Ti2IrAl (P4/mmm)

This crystal was modelled from Ti2RuAl (P4/mmm; itself made from TiRu by substitution) by replacing Ru by Ir.

We optimised the atoms and lattice with plane-wave PBEsol in our DFT code, keeping the symmetry. For comparison we relaxed it with the machine-learned potential MACE-MPA-0 and r2SCAN (our DFT code).

Computing times, on virtual CPUs of a shared Intel Xeon (Granite Rapids) server
Method | k-points | One run
PBEsol (our DFT code) | 11×11×6 | 16 s on 1 CPU
r2SCAN (our DFT code) | 11×11×6 | 14 s on 1 CPU
MACE-MPA-0 | n/a | under 1 s on 1 CPU
One run is the wall time to compute the 4-atom cell from scratch, at fixed geometry with those k-points, plus any analysis of its bands, orbitals and charges, which differs between methods.

A machine-learned potential finds that this structure, once disturbed, distorts and gains at least 62 meV per atom. The density of states is a broadened average over interpolated bands, and can be 20% or more from the value at the Fermi level itself. The Fermi velocity is from interpolated bands, which at times puts it 10 to 20% too low.

{"space_group": "P4/mmm (No. 123)", "abc_angstrom": [3.254, 3.254, 5.724], "angles": [90, 90, 90], "sites": [["Al", "1c", 0.5, 0.5, 0], ["Ti", "2g", 0, 0, 0.2608], ["Ir", "1d", 0.5, 0.5, 0.5]]}

At 0 K, PBEsol finds it unstable against strain, though PBEsol in the program GPAW finds no imaginary vibration at the zone centre.

Formation energy (eV/atom): PBEsol gives −0.573, MACE-MPA-0 gives −0.573, r2SCAN gives −0.632
Volume per atom (Å³): PBEsol gives 15.15, MACE-MPA-0 gives 15.39, r2SCAN gives 15.40
Density of states at E_F (states/eV per atom): PBEsol gives 1.01, r2SCAN gives 0.89
Highest phonon at Γ (cm⁻¹): PBEsol gives 323, MACE-MPA-0 gives 289, r2SCAN gives 329
Mean Fermi velocity (10⁵ m/s): PBEsol gives 3.1, r2SCAN gives 3.4

It has no band gap in PBEsol, and the states at the Fermi level are mainly Ti d.